Relaxed structures: Fe3Pt

In Fe3Pt, every Pt atom was replaced by Mn or Co. Each began in the structure of Fe3Pt, and the atoms and the lattice relaxed within its symmetry.

Fe3Pt (Pm-3m), spin-polarized, relaxed in LAK (VASP):
{"group": "Pm-3m", "cell": {"a": 3.807}, "sites": [["Fe", "3d", 0, 0, 0.5], ["Pt", "1b", 0.5, 0.5, 0.5]]}

Fe3Mn (Pm-3m), relaxed in PBE (Quantum ESPRESSO) (doubtful):
{"group": "Pm-3m", "cell": {"a": 3.458}, "sites": [["Fe", "3d", 0, 0, 0.5], ["Mn", "1b", 0.5, 0.5, 0.5]]}

Fe3Mn (Pm-3m), relaxed in LAK (VASP) (doubtful):
{"group": "Pm-3m", "cell": {"a": 3.473}, "sites": [["Fe", "3d", 0, 0, 0.5], ["Mn", "1b", 0.5, 0.5, 0.5]]}

Fe3Co (Pm-3m), relaxed in PBEsol (VASP) (doubtful):
{"group": "Pm-3m", "cell": {"a": 3.402}, "sites": [["Co", "1b", 0.5, 0.5, 0.5], ["Fe", "3d", 0, 0, 0.5]]}

Fe3Co (Pm-3m), relaxed in LAK (VASP) (doubtful):
{"group": "Pm-3m", "cell": {"a": 3.463}, "sites": [["Co", "1b", 0.5, 0.5, 0.5], ["Fe", "3d", 0, 0, 0.5]]}

Fe3Co (Pm-3m), held on the lattice of Fe3Pt, spin-polarized, relaxed in PBEsol (VASP):
{"group": "Pm-3m", "cell": {"a": 3.673}, "sites": [["Co", "1b", 0.5, 0.5, 0.5], ["Fe", "3d", 0, 0, 0.5]]}

Fe3Co (Pm-3m), held on the lattice of Fe3Pt, spin-polarized, relaxed in LAK (VASP):
{"group": "Pm-3m", "cell": {"a": 3.806}, "sites": [["Co", "1b", 0.5, 0.5, 0.5], ["Fe", "3d", 0, 0, 0.5]]}
